Trigonal KLaSeTe from first principles

KLaSeTe was derived from CsLaSeTe (R3m) by replacing Cs by K.

How was it computed?
We optimised the atoms and lattice with plane-wave r2SCAN in VASP, keeping the symmetry. For comparison we relaxed it with the hybrid HSE06 (VASP).

Computing times, on virtual CPUs of a shared Intel Xeon server
Method | k-points | One run
r2SCAN (VASP) | 7×7×7 | not given
TASK (GPAW) | 7×7×7 | 13 min on 2 CPUs
mBJ (VASP) | 7×7×7 | not given
HSE06 (VASP) | 4×4×4 | not given
RPA@r2SCAN (VASP) | n/a | not given
One run is the wall time to compute the 4-atom cell from scratch, at fixed geometry with those k-points, plus any analysis of its bands, orbitals and charges, which differs between methods. Semilocal runs correct the energies, forces and stresses of HSE06 (VASP) for a coarse k-mesh, and a single run's time leaves them out. The RPA's time for a cell covers about twenty starts of its program, on the primitive cell and several k-meshes, which count as one run.

Spin-orbit coupling is left out of the properties listed below, though the crystal holds Te. For the thermal conductivity, force constants were fitted to randomly displaced supercells, with k-meshes of their own, for the phonons' Boltzmann equation with three-phonon, four-phonon and isotope scattering. The crystal is perfect, ordered and at its 0 K volume, and conduction and scattering by electrons are left out. With r2SCAN or PBEsol, half of about 90 measured crystals came within a fifth and nine in ten within a factor of 2, not counting the softest and most anharmonic, for which no value is given. Where no program gave Born charges under r2SCAN, PBEsol's were used, which in eleven tests changed a value by up to 4%. A random alloy can conduct several times less than an ordered one, and tens of times less if its masses differ widely. A learned potential lacks long-range dipole forces, and is typically 10 to 25% from DFT. The HSE06 k-mesh is coarse, which can put its gap about 0.05 eV off.

What does the calculation predict?
Property | r2SCAN | HSE06
Band gap (eV) | 2.12 | 2.44
Formation energy (eV/atom) | −1.931 | −1.864
Volume per atom (Å³) | 35.69 | 35.69
Mean lattice thermal conductivity at 300 K (W/(m K)) | 2.69 | n/a

In r2SCAN the gap is indirect; the valence edge is mainly Te p; the conduction edge is mainly La d. The machine-learned potential PET-OMAD-S disagrees on the mean lattice thermal conductivity at 300 K, giving 1.33 W/(m K). LDA in the program GPAW disagrees on the volume per atom, giving 32.87 Å³.

What is known of its stability?
At 0 K, r2SCAN finds no imaginary vibration at the zone centre. The RPA's numerical error is about 5 meV per atom in a crystal with a clear gap and 15 in one without, or at times three times that, so it doesn't resolve smaller differences. In RPA@r2SCAN (VASP), at the r2SCAN geometry, this crystal's formation energy from the elements is −1.823 eV/atom.

Where are the atoms?
Trigonal, R3m (No. 160, hexagonal axes), with a = 4.566 Å, c = 23.721 Å
Se 3a (0, 0, 0.7595)
Te 3a (0, 0, 0.2365)
K 3a (0, 0, 0.0009)
La 3a (0, 0, 0.4909)